Relaxed structures: Cd3HgS4

In Cd3HgS4, one Cd atom in 12 (site 2 of 3) was replaced by Li or Mn. All runs used one cell of 32 atoms, in which the atoms and the lattice relaxed.

Li substituting for Cd (site 2 of 3) in Cd3HgS4 (Pm), 1 in 12, relaxed in r2SCAN:
32
Lattice="-6.7805 0 7.17 6.7863 0 7.1754 6.7834 8.2765 0.0027" pbc="T T T"
S 4.197 4.212 1.247
Cd 6.7 8.263 1.214
S 0.848 2.06 2.369
Cd 3.409 2.11 2.363
Li 3.391 6.207 2.379
S 4.161 6.207 4.695
S -2.569 2.077 4.782
Hg -0.004 2.077 4.783
S 4.215 2.061 4.784
Hg 6.658 6.207 4.776
S 0.855 4.15 6.006
Cd 3.415 4.172 5.967
S 7.644 4.15 5.985
Cd 3.415 8.243 5.967
S 7.644 8.264 5.985
Cd 10.206 8.268 6.042
S -2.537 0.004 8.368
S 4.247 4.135 8.371
Cd -0.081 4.152 8.384
Cd 6.793 4.172 8.393
Cd 6.793 8.243 8.393
S 10.983 8.203 8.422
Cd 3.412 2.028 9.536
S 0.851 2.078 9.542
S 7.734 6.207 9.529
S 0.862 6.207 9.561
Cd 3.397 6.207 9.571
Hg 6.813 6.207 11.853
Hg -0.002 2.062 11.955
S 4.243 6.207 11.96
Cd 3.425 4.147 13.212
S 7.641 8.264 13.182

Li substituting for Cd (site 2 of 3) in Cd3HgS4 (Pm), 1 in 12, relaxed in PBEsol:
32
Lattice="-6.7195 0 7.0995 6.7273 0 7.1068 6.7234 8.2007 0.0037" pbc="T T T"
S 4.161 4.176 1.236
Cd 6.643 8.191 1.2
S 0.842 2.043 2.346
Cd 3.378 2.091 2.34
Li 3.36 6.151 2.359
S 4.131 6.151 4.649
S 4.18 2.044 4.737
S -2.543 2.056 4.734
Hg -0.005 2.057 4.735
Hg 6.613 6.151 4.736
S 0.849 4.112 5.945
Cd 3.385 4.135 5.91
S 7.577 4.111 5.929
Cd 3.385 8.166 5.91
S 7.577 8.19 5.929
Cd 10.114 8.195 5.983
S -2.514 0.003 8.288
Cd -0.077 4.11 8.299
S 4.209 4.097 8.291
Cd 6.732 4.136 8.314
S 10.888 8.125 8.343
Cd 6.732 8.165 8.314
Cd 3.382 2.009 9.443
S 0.846 2.057 9.449
S 7.668 6.151 9.441
S 0.851 6.151 9.466
Cd 3.363 6.151 9.478
Hg 6.75 6.151 11.75
Hg -0.001 2.043 11.839
S 4.206 6.151 11.845
Cd 3.394 4.106 13.082
S 7.577 8.189 13.052

Mn substituting for Cd (site 2 of 3) in Cd3HgS4 (Pm), 1 in 12, spin-polarized, relaxed in r2SCAN:
32
Lattice="-6.7669 0 7.1943 6.7683 0 7.1956 6.7676 8.3196 0.0006" pbc="T T T"
Cd 6.722 8.31 1.211
S 4.173 4.241 1.258
S 0.836 2.071 2.374
Cd 3.389 2.086 2.391
Mn 3.381 6.24 2.394
S 4.154 6.24 4.696
S -2.572 2.092 4.804
Hg 0.001 2.08 4.796
S 4.196 2.067 4.805
Hg 6.724 6.24 4.781
S 0.844 4.161 6.023
Cd 3.396 4.172 5.982
S 7.611 4.172 6.008
Cd 3.396 8.307 5.982
S 7.611 8.307 6.008
Cd 10.163 8.303 6.023
S -2.531 0.001 8.386
Cd -0.045 4.17 8.406
S 4.236 4.159 8.386
Cd 6.782 4.176 8.411
Cd 6.782 8.304 8.411
S 10.941 8.239 8.453
S 0.837 2.089 9.569
Cd 3.39 2.073 9.586
S 0.847 6.24 9.572
Cd 3.388 6.24 9.585
S 7.719 6.24 9.574
Hg 0.002 2.08 11.991
S 4.22 6.24 11.984
Hg 6.787 6.24 11.965
Cd 3.396 4.176 13.217
S 7.612 8.318 13.218

Mn substituting for Cd (site 2 of 3) in Cd3HgS4 (Pm), 1 in 12, spin-polarized, relaxed in PBEsol:
32
Lattice="-6.704 0 7.1201 6.7062 0 7.1222 6.7051 8.2347 0.001" pbc="T T T"
Cd 6.652 8.224 1.199
S 4.126 4.216 1.258
S 0.828 2.049 2.35
Cd 3.357 2.067 2.365
Mn 3.348 6.176 2.37
S 4.109 6.176 4.623
Hg 0.002 2.059 4.748
Hg 6.655 6.176 4.733
S 4.16 2.044 4.757
S -2.545 2.073 4.756
Cd 3.365 4.133 5.917
S 7.54 4.131 5.946
Cd 3.365 8.219 5.917
S 7.54 8.221 5.946
S 0.837 4.12 5.961
Cd 10.068 8.215 5.967
S -2.504 0.001 8.298
Cd -0.052 4.128 8.319
S 4.201 4.116 8.299
Cd 6.724 4.137 8.328
Cd 6.724 8.215 8.328
S 10.832 8.136 8.38
S 0.829 2.069 9.471
Cd 3.359 2.05 9.486
S 0.837 6.176 9.475
Cd 3.354 6.176 9.485
S 7.676 6.176 9.478
Hg 6.728 6.176 11.838
Hg 0.003 2.058 11.87
S 4.188 6.176 11.86
Cd 3.364 4.137 13.087
S 7.543 8.232 13.083

Mn substituting for Cd (site 2 of 3) in Cd3HgS4 (Pm), 1 in 12, spin-polarized, relaxed in HSE06:
32
Lattice="-6.7722 0 7.2065 6.7731 0 7.2073 6.7727 8.332 0.0004" pbc="T T T"
S 4.183 4.232 1.248
Cd 6.736 8.324 1.211
S 0.835 2.076 2.385
Cd 3.391 2.089 2.398
Mn 3.386 6.249 2.402
S 4.172 6.249 4.726
S -2.568 2.094 4.812
Hg 0 2.083 4.803
S 4.205 2.072 4.812
Hg 6.741 6.249 4.789
S 0.84 4.166 6.025
Cd 3.396 4.175 5.995
S 7.612 4.176 6.013
Cd 3.396 8.323 5.995
S 7.612 8.322 6.013
Cd 10.168 8.317 6.026
S -2.539 0.002 8.402
Cd -0.036 4.174 8.417
S 4.234 4.164 8.402
Cd 6.784 4.178 8.421
Cd 6.784 8.32 8.421
S 10.956 8.266 8.455
S 0.835 2.09 9.592
Cd 3.391 2.077 9.605
S 0.843 6.249 9.592
Cd 3.391 6.249 9.603
S 7.701 6.249 9.595
Hg 0.001 2.083 12.01
S 4.227 6.249 12.005
Hg 6.793 6.249 11.991
S 0.841 0 13.232
Cd 3.395 4.181 13.232
